Relaxed structures: PtSe2

One point defect at a time was put into a sheet of PtSe2: Se vacancy; Pt-on-Se antisite; Pt vacancy. The perfect cell has 36 atoms. Its lattice was held, and the atoms relaxed.

A neutral Se vacancy in a sheet of PtSe2, 36-atom cell, relaxed in PBEsol (VASP):
35
Lattice="0 12.8188 0 -11.1014 -6.4094 0 0 0 15.5595" pbc="T T F"
Se -7.467 -4.278 6.491
Se -9.289 -1.123 6.491
Se -5.552 -1.069 6.472
Se -1.821 -1.008 6.491
Se -7.401 2.136 6.487
Se -3.634 2.132 6.491
Se -5.55 5.341 6.472
Se -1.813 5.286 6.491
Se -9.28 5.401 6.491
Se -3.7 8.546 6.487
Se 0 8.547 6.472
Pt -9.301 -3.234 7.831
Pt -5.574 -3.208 7.766
Pt -7.416 -0.018 7.766
Pt -3.696 0.003 7.786
Pt 0 0.058 7.831
Pt -9.26 3.227 7.766
Pt -5.527 3.201 7.766
Pt -1.8 3.176 7.831
Pt -7.405 6.412 7.786
Pt -3.686 6.391 7.766
Pt 0 6.404 7.786
Pt -1.842 9.636 7.766
Se -9.26 -5.336 9.099
Se -7.403 -2.137 9.057
Se -3.709 -2.14 9.062
Se -9.252 1.078 9.062
Se -5.559 1.062 9.062
Se -1.841 1.073 9.099
Se -7.392 4.269 9.062
Se -3.699 4.272 9.057
Se 0 4.263 9.099
Se -5.543 7.472 9.062
Se -1.849 7.487 9.062
Se 0 10.684 9.057

A neutral Pt-on-Se antisite in a sheet of PtSe2, 36-atom cell, relaxed in PBEsol (VASP):
36
Lattice="0 12.8188 0 -11.1014 -6.4094 0 0 0 15.5595" pbc="T T F"
Pt 0 2.136 6.423
Se -7.437 -4.279 6.484
Se -9.274 -1.096 6.484
Se -5.553 -1.07 6.48
Se -1.837 -1.034 6.484
Se -7.401 2.136 6.478
Se -3.665 2.13 6.484
Se -5.548 5.34 6.48
Se -1.827 5.313 6.484
Se -9.264 5.375 6.484
Se -3.7 8.546 6.478
Se 0 8.549 6.48
Pt -9.261 -3.21 7.814
Pt -5.563 -3.207 7.773
Pt -7.409 -0.01 7.773
Pt -3.699 0.001 7.784
Pt 0 0.011 7.814
Pt -9.256 3.216 7.773
Pt -5.538 3.203 7.773
Pt -1.84 3.199 7.814
Pt -7.402 6.41 7.784
Pt -3.693 6.4 7.773
Pt 0 6.408 7.784
Pt -1.846 9.626 7.773
Se -9.252 -5.341 9.092
Se -7.398 -2.135 9.082
Se -9.25 1.075 9.066
Se -5.557 1.066 9.066
Se -1.849 1.069 9.092
Se -7.396 4.269 9.066
Se -3.704 4.275 9.082
Se 0 4.272 9.092
Se -5.544 7.475 9.066
Se -1.851 7.484 9.066
Se -3.706 10.678 9.066
Se 0 10.679 9.082

A neutral Pt vacancy in a sheet of PtSe2, 36-atom cell, relaxed in PBEsol (VASP):
35
Lattice="0 12.8188 0 -11.1014 -6.4094 0 0 0 15.5595" pbc="T T F"
Se -8.945 5.161 5.975
Se -7.401 -4.16 6.389
Se -7.395 2.158 6.443
Se -5.569 5.321 6.443
Se -0.1 8.485 6.389
Se -9.224 -0.995 6.472
Se -3.753 8.482 6.472
Se -5.429 -1.033 6.555
Se -1.823 5.214 6.555
Se -3.597 2.074 6.665
Se -11.005 -4.549 6.886
Se -1.565 11.8 6.886
Pt -9.33 3.283 7.552
Pt -7.511 6.434 7.552
Pt -5.556 -3.205 7.778
Pt -9.191 -3.091 7.778
Pt -7.368 0.067 7.778
Pt -5.556 3.205 7.778
Pt -3.744 6.343 7.778
Pt -0.006 6.41 7.778
Pt -1.921 9.501 7.778
Pt -3.602 -0.025 8.004
Pt -1.782 3.127 8.004
Se -9.547 -5.391 8.67
Se -0.108 10.959 8.67
Se -7.515 4.336 8.891
Se -9.29 1.196 9
Se -5.683 7.442 9
Se -7.359 -2.072 9.084
Se -5.544 1.089 9.113
Se -3.718 4.252 9.113
Se -1.888 7.405 9.084
Se -11.012 -2.075 9.166
Se -3.712 10.57 9.166
Se -2.168 1.248 9.581
